MgRh4Zn3 (R-3m)

The starting structure is a calculated one from the Alexandria database (agm005949413).

Method
Structure relaxed by r2SCAN in our DFT code. Also run on that structure: the hybrid HSE06 (our DFT code). Relaxed separately: PBEsol (our DFT code) and the machine-learned potential PET-MAD-S 1.6.

Computing times, on virtual CPUs of a shared AMD EPYC server
Method | k-points | One run
r2SCAN (our DFT code) | 9×9×9 | 62 s on 1 CPU
r2SCAN (VASP) | 9×9×9 | not given
PBEsol (our DFT code) | 9×9×9 | 43 s on 1 CPU
r2SCAN+rVV10 (our DFT code) | 9×9×9 | 50 s on 1 CPU
HSE06 (our DFT code) | 9×9×9 | 65 s on 12 CPUs
PET-MAD-S 1.6 | n/a | under 1 s on 1 CPU
One run is the wall time to compute the 8-atom cell from scratch, at fixed geometry with those k-points, plus any analysis of its bands, orbitals and charges, which differs between methods.

HSE06 tends to make a metal's bands too wide and its moments too large, so a GGA is often nearer to measurement. The density of states is a broadened average over interpolated bands, and can be 20% or more from the value at the Fermi level itself.

Structure
data_MgRh4Zn3
_symmetry_space_group_name_H-M 'R-3m'
_symmetry_Int_Tables_number 166
_cell_length_a 4.255
_cell_length_b 4.255
_cell_length_c 20.832
_cell_angle_alpha 90
_cell_angle_beta 90
_cell_angle_gamma 120
loop_
_atom_site_label
_atom_site_fract_x
_atom_site_fract_y
_atom_site_fract_z
Mg1 0 0 0
Zn1 0 0 0.5
Zn2 0 0 0.2512
Rh1 0 0 0.1274
Rh2 0 0 0.3773

Properties
Property | Method and value
Formation energy (eV/atom) | r2SCAN gives −0.445, PBEsol gives −0.377, PET-MAD-S 1.6 gives −0.462
Volume per atom (Å³) | r2SCAN gives 13.61, PBEsol gives 13.46, PET-MAD-S 1.6 gives 13.58
Bulk modulus (GPa) | PBEsol gives 179, PET-MAD-S 1.6 gives 160
Density of states at E_F (states/eV per atom) | r2SCAN gives 0.58, HSE06 gives 0.36, PBEsol gives 0.74
Shear modulus (GPa) | PBEsol gives 76, PET-MAD-S 1.6 gives 74
Debye temperature from elasticity (K) | PBEsol gives 391, PET-MAD-S 1.6 gives 385

It has no band gap in r2SCAN, and the states at the Fermi level are mainly Rh d. It has none in HSE06 either.

Stability
At 0 K, PBEsol finds no imaginary vibration at the zone centre.